Relaxed structures: LiBiSn2O6

In LiBiSn2O6, one Bi atom in 4 was replaced by Zn or Pb. All runs used one cell of 40 atoms, in which the atoms and the lattice relaxed.

LiBiSn2O6 (R3), relaxed in PBE (VASP):
{"group": "R3", "cell": {"a": 5.467, "c": 16.337}, "sites": [["Bi", "3a", 0, 0, 0.3643], ["Li", "3a", 0, 0, 0.5894], ["O", "9b", 0.0118, 0.3663, 0.4349], ["O", "9b", 0.0332, 0.6844, 0.9098], ["Sn", "3a", 0, 0, 0.1646], ["Sn", "3a", 0, 0, 0.8478]]}

Zn substituting for Bi in LiBiSn2O6 (R3), 1 in 4, spin-polarized, relaxed in PBE (VASP):
{"group": "R3", "cell": {"a": 10.939, "c": 15.454}, "sites": [["Bi", "9b", 0.0063, 0.5038, 0.6397], ["Li", "3a", 0, 0, 0.3925], ["Li", "9b", 0.0137, 0.5062, 0.3855], ["O", "9b", 0.0093, 0.3209, 0.5738], ["O", "9b", 0.0112, 0.8295, 0.5735], ["O", "9b", 0.0147, 0.8555, 0.2413], ["O", "9b", 0.0173, 0.6781, 0.0911], ["O", "9b", 0.0175, 0.1778, 0.0913], ["O", "9b", 0.1605, 0.4818, 0.0896], ["O", "9b", 0.1636, 0.0132, 0.7518], ["O", "9b", 0.1714, 0.1498, 0.9024], ["Sn", "3a", 0, 0, 0.1536], ["Sn", "3a", 0, 0, 0.8265], ["Sn", "9b", 0.0008, 0.4998, 0.1522], ["Sn", "9b", 0.1675, 0.8302, 0.179], ["Zn", "3a", 0, 0, 0.6136]]}

Pb substituting for Bi in LiBiSn2O6 (R3), 1 in 4, spin-polarized, relaxed in PBE (VASP):
{"group": "R3", "cell": {"a": 10.95, "c": 16.249}, "sites": [["Bi", "9b", 0.1655, 0.8318, 0.969], ["Li", "3a", 0, 0, 0.41], ["Li", "9b", 0.0003, 0.5003, 0.4074], ["O", "9b", 0.006, 0.8173, 0.5674], ["O", "9b", 0.0069, 0.3247, 0.5651], ["O", "9b", 0.0113, 0.8513, 0.232], ["O", "9b", 0.0167, 0.1748, 0.0896], ["O", "9b", 0.0171, 0.6751, 0.0901], ["O", "9b", 0.1584, 0.4841, 0.091], ["O", "9b", 0.159, 0.009, 0.7565], ["O", "9b", 0.1719, 0.1556, 0.8987], ["Pb", "3a", 0, 0, 0.6365], ["Sn", "3a", 0, 0, 0.1514], ["Sn", "3a", 0, 0, 0.8351], ["Sn", "9b", 0.0003, 0.4994, 0.8362], ["Sn", "9b", 0.0004, 0.5008, 0.1525]]}
